Computed properties of Sc2Cu11AuIn2 (I4/mmm)

Sc2Cu11AuIn2 was derived from ScPt6In (P4/mmm) by replacing 8.33% of the Pt by Au in an ordered pattern, then replacing Pt by Cu.

Method
We optimised the atoms and lattice with plane-wave PBEsol in VASP, keeping the symmetry. For comparison we relaxed it with the machine-learned potential PET-OMat-S.

Computing times, on virtual CPUs of a shared Intel Xeon server
Method | k-points | One run
PBEsol (VASP) | 6×6×6 | 2.3 min on 6 CPUs
r2SCAN (VASP) | 6×6×6 | 4.4 min on 12 CPUs
PET-OMat-S | n/a | under 1 s on 1 CPU
One run is the wall time to compute the 16-atom cell from scratch, at fixed geometry with those k-points, plus any analysis of its bands, orbitals and charges, which differs between methods.

The density of states is a broadened average over interpolated bands, and can be 20% or more from the value at the Fermi level itself.

Properties
Property | Method and value
Formation energy (eV/atom) | PBEsol gives −0.097, PET-OMat-S gives −0.088
Volume per atom (Å³) | PBEsol gives 14.03, PET-OMat-S gives 14.65
Bulk modulus (GPa) | PET-OMat-S gives 109
Density of states within 0.4 eV of E_F (states/eV per atom) | PBEsol gives 0.42

It has no band gap in PBEsol.

Stability
At 0 K, PET-OMat-S finds no imaginary vibration in a supercell of 64 atoms.

Structure
data_Sc2Cu11AuIn2
_symmetry_space_group_name_H-M 'I4/mmm'
_symmetry_Int_Tables_number 139
_cell_length_a 5.489
_cell_length_b 5.489
_cell_length_c 14.906
_cell_angle_alpha 90
_cell_angle_beta 90
_cell_angle_gamma 90
loop_
_atom_site_label
_atom_site_fract_x
_atom_site_fract_y
_atom_site_fract_z
Sc1 0 0.5 0
In1 0 0.5 0.25
Au1 0 0 0
Cu1 0 0 0.5
Cu2 0 0 0.2482
Cu3 0.2571 0.2571 0.1265